Crystal record: TaTi3C2 (Pm)

TaTi3C2 was built from HfTi3C2 (Pm; itself made from Ti2C by substitution) by replacing Hf by Ta.

How was it computed?
We optimised the atoms and lattice with plane-wave r2SCAN, keeping the symmetry. For comparison we relaxed it with PBEsol.

Computing times, on virtual CPUs of a shared AMD EPYC server
Method | k-points | One run
r2SCAN | 8×12×8 | 1.7 min on 1 CPU
PBEsol | 8×12×8 | 64 s on 1 CPU
r2SCAN+SOC | 8×12×8 | 3.1 min on 2 CPUs
HSEsol | 7×10×7 | 69 s on 4 CPUs
One run is the wall time to compute the 6-atom cell from scratch, at fixed geometry with those k-points, plus any analysis of its bands, orbitals and charges, which differs between methods.

The formation energy's elemental references include diamond-cubic C. The plasma energy is the unscreened one, from the bands' slopes on the Fermi surface, which was sampled on a fine grid of its own, and not on the k-mesh. It is not the plasmon's energy, which is shifted by transitions between bands. Among metals that have been measured, Drude fits to optical data mostly come within 10% of such values for simple and noble metals. They are up to about 40% lower for transition metals and their compounds, and lower still for strongly correlated ones. The mean over directions is a root mean square. Spin-orbit coupling can matter with Ta: in tests on metals with 5d elements, it lowered the plasma energy by 5% typically and 17% at most. The resistivity is only the part that phonons cause in a perfect, ordered crystal, by the Boltzmann equation with harmonic phonons and no thermal expansion. In tests, half of 74 compounds measured 1.1 to 2 times r2SCAN's value, or 1.2 to 2.1 times PBEsol's, in part from their defects. A quarter measured more, carbides often several times as much, and a few about a third less than was computed. Spin-orbit coupling is left out, and can matter with Ta: in tests with Ta, W, Re, Ir and Pt, leaving it out put the resistivity 4 to 36% low. The mean over directions is the inverse of the mean conductivity, and is near a polycrystal's value.

Where are the atoms?
The crystal is monoclinic (Pm). Its primitive cell in POSCAR format:
TaTi3C2
1.0
5.1494 0 0.0101
0 3.0939 0
-1.8468 0 5.0217
C Ti Ta
2 3 1
Direct
0.4906 0 0.4956
0.5013 0.5 0.0015
0.2609 0 0.7586
0.7383 0 0.2453
0.2665 0.5 0.252
0.7424 0.5 0.747

What does the calculation predict?
Method | Formation energy (eV/atom) | Volume per atom (Å³) | Resistivity from phonons at 300 K (mean over directions), in μΩ cm | Drude plasma energy (mean over directions), in eV
r2SCAN | −0.738 | 13.34 | n/a | 4.06
PBEsol | −0.680 | 13.03 | 29.6 | 4.06

It has no band gap in r2SCAN, and the states at the Fermi level are mainly Ti d. It has none in HSEsol either. The hybrid HSE06 in a DFT program has no result, as it relaxes the crystal to another structure.

What is known of its stability?
At 0 K, r2SCAN finds an imaginary vibration in a supercell of 96 atoms, which may only come from too few k-points, though PBEsol finds no imaginary vibration in a supercell of 96 atoms.